Crystal record: K2ScInCl6 (R-3)

This crystal was built from Cs2ScInCl6 (R-3) by replacing Cs by K.

The geometry is from r2SCAN (500 eV cutoff) under symmetry constraints. Single-point runs followed with the hybrid HSE06. Values from PBEsol and the machine-learned potential MACE-MPA-0 follow a separate relaxation.

Computing times, on virtual CPUs of a shared AMD EPYC server
Method | k-points | One run
r2SCAN | 5×5×5 | 65 s on 1 CPU
PBEsol | 5×5×5 | 40 s on 1 CPU
r2SCAN+rVV10 | 5×5×5 | 34 s on 2 CPUs
HSE06 | 3×3×3 | 41 s on 1 CPU
DD-r2SCANH | 3×3×3 | 54 s on 2 CPUs
MACE-MPA-0 | n/a | under 1 s on 1 CPU
One run is the wall time to compute the 10-atom cell from scratch, at fixed geometry with those k-points, plus any analysis of its bands, orbitals and charges, which differs between methods. One run of DD-r2SCANH leaves out the run for its permittivity.

The crystal is trigonal (R-3). Its primitive cell in POSCAR format:
K2ScInCl6
1.0
3.8868 2.244 5.8975
-3.8868 2.244 5.8975
0 -4.4881 5.8975
Cl Sc In K
6 1 1 2
Direct
0.8036 0.1183 0.3239
0.1964 0.8817 0.6761
0.3239 0.8036 0.1183
0.6761 0.1964 0.8817
0.1183 0.3239 0.8036
0.8817 0.6761 0.1964
0 0 0
0.5 0.5 0.5
0.228 0.228 0.228
0.772 0.772 0.772

K has 6 Cl at 3.14 to 3.29 Å; Sc has 6 Cl at 2.50 Å; In has 6 Cl at 3.12 Å.

Band gap (eV): r2SCAN gives 3.04, HSE06 gives 3.89, PBEsol gives 2.66
Formation energy (eV/atom): r2SCAN gives −2.086, PBEsol gives −1.861, MACE-MPA-0 gives −1.941
Volume per atom (Å³): r2SCAN gives 30.86, PBEsol gives 29.98, MACE-MPA-0 gives 32.35
Mean static permittivity: r2SCAN gives 11.4, PBEsol gives 11.4
Bulk modulus (GPa): PBEsol gives 18, MACE-MPA-0 gives 15
Mean electronic permittivity: r2SCAN gives 3.07, PBEsol gives 3.35

In r2SCAN the valence edge is mainly In s and Cl p; the conduction edge is mainly Sc d. The hybrid DD-r2SCANH in a DFT program disagrees on the band gap, giving 5.31 eV.

At 0 K, r2SCAN finds no imaginary vibration at the zone centre.